Crystal record: ZrTiSi (Ima2)

ZrTiSi was derived from ZrWSi (Ima2; itself made from Ta2Si by substitution) by replacing W by Ti.

The geometry is from r2SCAN (our DFT code, 500 eV cutoff) under symmetry constraints. Values from PBEsol (our DFT code) follow a separate relaxation.

Computing times, on virtual CPUs of a shared AMD EPYC server
Method | k-points | One run
r2SCAN (our DFT code) | 9×9×9 | 95 s on 1 CPU
PBEsol (our DFT code) | 9×9×9 | 53 s on 1 CPU
rSCAN (VASP) | 9×9×9 | not given
HSE06 (our DFT code) | 7×7×7 | 76 s on 4 CPUs
HSE03+SOC (our DFT code) | 7×7×7 | 5.6 min on 12 CPUs
PBEsol+DMFT (w2dynamics) | 8×8×8 | not given
One run is the wall time to compute the 6-atom cell from scratch, at fixed geometry with those k-points, plus any analysis of its bands, orbitals and charges, which differs between methods. DMFT's k-points and times are for primitive cells, which can have fewer atoms, and one run covers its bands and all the iterations of its loop.

The plasma energy is the unscreened one, from the bands' slopes on the Fermi surface, which was sampled on a fine grid of its own, and not on the k-mesh. It is not the plasmon's energy, which is shifted by transitions between bands. Among metals that have been measured, Drude fits to optical data mostly come within 10% of such values for simple and noble metals. They are up to about 40% lower for transition metals and their compounds, and lower still for strongly correlated ones. The mean over directions is a root mean square. The resistivity is only the part that phonons cause in a perfect, ordered crystal, by the Boltzmann equation with harmonic phonons and no thermal expansion. In tests, half of 74 compounds measured 1.1 to 2 times r2SCAN's value, or 1.2 to 2.1 times PBEsol's, in part from their defects. A quarter measured more, carbides often several times as much, and a few about a third less than was computed. The mean over directions is the inverse of the mean conductivity, and is near a polycrystal's value.

The crystal is orthorhombic (Ima2). Its primitive cell in fractional coordinates:
a, b, c = 5.202, 5.202, 5.202 Å; α, β, γ = 121.02°, 103.89°, 104.16°
Si 0.2441 0.7441 0.5
Si 0.2441 0.2441 0
Zr 0.7497 0.847 0.4027
Zr 0.4443 0.347 0.5973
Ti 0.7497 0.1588 0.0908
Ti 0.068 0.6588 0.9092

Method | Formation energy (eV/atom) | Volume per atom (Å³) | Resistivity from phonons at 300 K (mean over directions), in μΩ cm | Drude plasma energy (mean over directions), in eV
r2SCAN | −0.729 | 17.50 | 28.2 | 3.07
PBEsol | −0.746 | 17.07 | 26.2 | 3.08

It has no band gap in r2SCAN, and the states at the Fermi level are mainly Ti d and Zr d. It has none in HSE06 or HSE03+SOC either. Dynamical mean-field theory (PBEsol+DMFT in w2dynamics; U = 3.7 eV and J = 0.57 eV on Ti d) describes the paramagnet at 600 K. Such results depend on U and J. The paramagnet is a Fermi liquid. It has a mass enhancement of 1.1 and no large unscreened d moment.

At 0 K, r2SCAN finds no imaginary vibration in a supercell of 48 atoms.